Monoclinic Cd4MgS3TeSe from first principles

This crystal was modelled from Cd4HgS3Te2 (Cm; itself made from CdS by substitution) by replacing Hg by Mg, then replacing 50% of the Te by Se in an ordered pattern.

HSE06: hybrid DFT (VASP), gave the structure
r2SCAN: meta-GGA DFT (VASP), relaxed for itself
SevenNet-0: machine-learned potential, relaxed for itself

Computing times, on virtual CPUs of a shared Intel Xeon server
Method | k-points | One run
HSE06 (VASP) | 3×3×3 | 4.3 min on 12 CPUs
r2SCAN (VASP) | 6×6×6 | 3.3 min on 6 CPUs
TASK (VASP) | 6×6×6 | 3.6 min on 4 CPUs
SevenNet-0 | n/a | under 1 s on 1 CPU
One run is the wall time to compute the 10-atom cell from scratch, at fixed geometry with those k-points, plus any analysis of its bands, orbitals and charges, which differs between methods. Semilocal runs correct the energies, forces and stresses of HSE06 (VASP) for a coarse k-mesh, and a single run's time leaves them out.

Spin-orbit coupling is left out of the properties listed below, though the crystal holds Te. The formation energy's elemental references include the S8 molecule. The HSE06 k-mesh is coarse, which can put its gap about 0.1 eV off.

Property | Method and value
Band gap (eV) | HSE06 gives 1.82, r2SCAN gives 1.36
Formation energy (eV/atom) | HSE06 gives −0.818, r2SCAN gives −0.855, SevenNet-0 gives −0.711
Volume per atom (Å³) | HSE06 gives 27.50, r2SCAN gives 27.42, SevenNet-0 gives 28.16
Bulk modulus (GPa) | SevenNet-0 gives 45

In HSE06 the gap is direct; the valence edge is mainly Te p; the conduction edge is mainly Cd s and S s. Local-orbital PBEsol+D3(BJ) in the program GPAW disagrees on the band gap, giving 0.78 eV. PBEsol in the program VASP disagrees on the band gap, giving 0.81 eV.

At 0 K, SevenNet-0 finds no imaginary vibration in a supercell of 80 atoms. Its HSE06 energy of mixing from Cd4MgS3Te2 and Cd4MgS3Se2 in the Cm structure is +6 meV/atom.

The crystal is monoclinic, Cm (No. 8), with a = 14.149 Å, b = 4.274 Å, c = 10.450 Å, β = 119.5°. Its sites are S 2a (0.3966, 0, 0.8492), 2a (0.5987, 0, 0.6396), 2a (0.9987, 0, 0.2522); Cd 2a (0.9852, 0, 0.9976), 2a (0.1961, 0, 0.7788), 2a (0.4088, 0, 0.6133), 2a (0.5963, 0, 0.3927); Se 2a (0.8034, 0, 0.4561); Te 2a (0.2001, 0, 0.0502); Mg 2a (0.8162, 0, 0.2201).